Relaxed structures: MoNbS2Se2

One point defect at a time was put into MoNbS2Se2: S vacancy (next to 3 Mo); Mo vacancy; Nb-on-Mo antisite. The perfect cell has 24 atoms. Its lattice was held, and the atoms relaxed.

A neutral S vacancy (next to 3 Mo) in MoNbS2Se2 (P3m1), 24-atom cell, relaxed in PBE+D3(BJ) (VASP):
{"group": "P3m1", "cell": {"a": 6.572, "c": 12.258}, "sites": [["Mo", "1c", "2/3", "1/3", 0.253], ["Mo", "3d", 0.1661, 0.3323, 0.2554], ["Nb", "1a", 0, 0, 0.7563], ["Nb", "3d", 0.5012, 0.0025, 0.756], ["S", "1c", "2/3", "1/3", 0.8831], ["S", "3d", 0.167, 0.334, 0.8819], ["S", "3d", 0.5015, 0.0031, 0.3757], ["Se", "1a", 0, 0, 0.1216], ["Se", "1c", "2/3", "1/3", 0.6118], ["Se", "3d", 0.0064, 0.5032, 0.1169], ["Se", "3d", 0.1666, 0.3332, 0.6133]]}

A neutral Mo vacancy in MoNbS2Se2 (P3m1), 24-atom cell, relaxed in PBE+D3(BJ) (VASP):
23
Lattice="6.5723 0 0 -3.2862 5.6918 0 0 0 12.2578" pbc="T T T"
Se 2.025 1.103 1.328
Se 4.518 1.103 1.328
Se -0.015 3.702 1.52
Se 3.271 4.173 1.636
Mo 1.749 2.876 3.182
Mo 4.793 2.876 3.182
Mo -0.015 5.653 3.242
S 1.546 0.846 4.45
S 4.997 0.846 4.45
S -0.015 3.683 4.654
S 3.271 3.641 4.769
Se 1.635 2.837 7.527
Se 4.908 2.837 7.527
Se -0.015 5.685 7.544
Se 3.271 5.687 7.53
Nb 1.609 0.953 9.289
Nb 4.933 0.953 9.289
Nb -0.015 3.757 9.278
Nb 3.271 3.796 9.286
S 1.636 2.847 10.84
S 4.907 2.847 10.84
S -0.015 5.665 10.794
S 3.271 5.684 10.848

A neutral Nb-on-Mo antisite in MoNbS2Se2 (P3m1), 24-atom cell, relaxed in PBE+D3(BJ) (VASP):
{"group": "P3m1", "cell": {"a": 6.572, "c": 12.258}, "sites": [["Mo", "3d", 0.332, 0.166, 0.2554], ["Nb", "1b", "1/3", "2/3", 0.2564], ["Nb", "1c", "2/3", "1/3", 0.7556], ["Nb", "3d", 0.1669, 0.3337, 0.7559], ["S", "1b", "1/3", "2/3", 0.8819], ["S", "1c", "2/3", "1/3", 0.3759], ["S", "3d", 0.1639, 0.3279, 0.3782], ["S", "3d", 0.3335, 0.1668, 0.8816], ["Se", "1b", "1/3", "2/3", 0.6127], ["Se", "1c", "2/3", "1/3", 0.1182], ["Se", "3d", 0.1646, 0.3293, 0.1162], ["Se", "3d", 0.3332, 0.1666, 0.6125]]}
